Relaxed structures: Li2TaNbO6

Biaxial strain was applied to Li2TaNbO6 in the (001) plane. Positive strain is tensile. The atoms and the rest of the lattice relaxed, so that the only stress is the imposed one.

Li2TaNbO6 (I4mm), -0.75% biaxial strain in the (001) plane, relaxed in PBEsol (ABINIT):
{"group": "I4mm", "cell": {"a": 5.479, "c": 8.134}, "sites": [["Li", "4b", 0, 0.5, 0.3552], ["Nb", "2a", 0, 0, 0.4935], ["O", "2a", 0, 0, 0.2159], ["O", "2a", 0, 0, 0.7146], ["O", "8c", 0.2495, 0.2495, 0.9515], ["Ta", "2a", 0, 0, 0.994]]}

Li2TaNbO6 (I4mm), +0.75% biaxial strain in the (001) plane, relaxed in PBEsol (ABINIT):
{"group": "I4mm", "cell": {"a": 5.562, "c": 8.019}, "sites": [["Li", "4b", 0, 0.5, 0.3632], ["Nb", "2a", 0, 0, 0.4872], ["O", "2a", 0, 0, 0.2138], ["O", "2a", 0, 0, 0.7124], ["O", "8c", 0.2494, 0.2494, 0.9518], ["Ta", "2a", 0, 0, 0.9878]]}

Li2TaNbO6 (I4mm), +1.5% biaxial strain in the (001) plane, relaxed in PBEsol (ABINIT):
{"group": "I4mm", "cell": {"a": 5.603, "c": 7.973}, "sites": [["Li", "4b", 0, 0.5, 0.3679], ["Nb", "2a", 0, 0, 0.4841], ["O", "2a", 0, 0, 0.2125], ["O", "2a", 0, 0, 0.711], ["O", "8c", 0.2493, 0.2493, 0.9516], ["Ta", "2a", 0, 0, 0.9847]]}

Li2TaNbO6 (I4mm), +1.5% biaxial strain in the (001) plane, other dimensions held, relaxed in PBEsol (ABINIT):
{"group": "I4mm", "cell": {"a": 5.603, "c": 8.072}, "sites": [["Li", "4b", 0, 0.5, 0.3683], ["Nb", "2a", 0, 0, 0.4858], ["O", "2a", 0, 0, 0.2109], ["O", "2a", 0, 0, 0.7093], ["O", "8c", 0.2493, 0.2493, 0.9514], ["Ta", "2a", 0, 0, 0.9866]]}
